Relaxed structures: In6PAs2Sb3

In In6PAs2Sb3, every In atom was replaced by Al or Ga. Each began in the structure of In6PAs2Sb3, and the atoms and the lattice relaxed within its symmetry.

Ga6PAs2Sb3 (Pm), held on the lattice of In6PAs2Sb3, relaxed in PBEsol:
{"group": "Pm", "cell": {"a": 7.678, "b": 4.432, "c": 10.862, "beta": 90.06}, "sites": [["As", "1a", 0.6691, 0, 0.3344], ["As", "1b", 0.1654, 0.5, 0.3267], ["Ga", "1a", 0.0032, 0, 0.2436], ["Ga", "1a", 0.3115, 0, 0.9248], ["Ga", "1a", 0.6682, 0, 0.5747], ["Ga", "1b", 0.1645, 0.5, 0.5653], ["Ga", "1b", 0.4994, 0.5, 0.2622], ["Ga", "1b", 0.8521, 0.5, 0.9282], ["P", "1a", 0.0025, 0, 0.0064], ["Sb", "1a", 0.3285, 0, 0.6609], ["Sb", "1b", 0.4977, 0.5, 0.0066], ["Sb", "1b", 0.838, 0.5, 0.6661]]}
